MoNiCuIr (Pmmm)

MoNiCuIr was built from MoPtCuAl (Pmmm; itself made from Pt2CuAl by substitution) by replacing Pt by Ni, then replacing Al by Ir.

How was it computed?
Structure relaxed by PBEsol in the program VASP. Relaxed separately: the machine-learned potential PET-OMat-S.

Computing times, on virtual CPUs of a shared server
Method | k-points | One run
PBEsol (VASP) | 10×10×10 | not given
r2SCAN (GPAW) | 10×10×10 | 5.7 min on 6 CPUs
PET-OMat-S | n/a | under 1 s on 1 CPU
One run is the wall time to compute the 4-atom cell from scratch, at fixed geometry with those k-points, plus any analysis of its bands, orbitals and charges, which differs between methods.

The density of states is a broadened average over interpolated bands, and can be 20% or more from the value at the Fermi level itself. The properties listed below are for a state with no moment on Ni.

Where are the atoms?
The crystal is orthorhombic (Pmmm). Its primitive cell in extended XYZ format, in Å:
4
Lattice="0 0 -3.7278 0 3.7787 0 3.6459 0 0" pbc="T T T"
Ir 0 0 0
Cu 1.823 1.889 0
Mo 1.823 0 -1.864
Ni 0 1.889 -1.864

What is known of its stability?
At 0 K, local-orbital PBE in the program SIESTA finds no imaginary vibration at the zone centre. In PBEsol it is unstable against its elements.

What does the calculation predict?
Property | Method and value
Formation energy (eV/atom) | PBEsol gives 0.090, PET-OMat-S gives 0.082
Volume per atom (Å³) | PBEsol gives 12.84, PET-OMat-S gives 13.22
Bulk modulus (GPa) | PET-OMat-S gives 240
Density of states within 0.4 eV of E_F (states/eV per atom) | PBEsol gives 1.06

It has no band gap in PBEsol, and the states at the Fermi level are mainly Mo d and Ni d.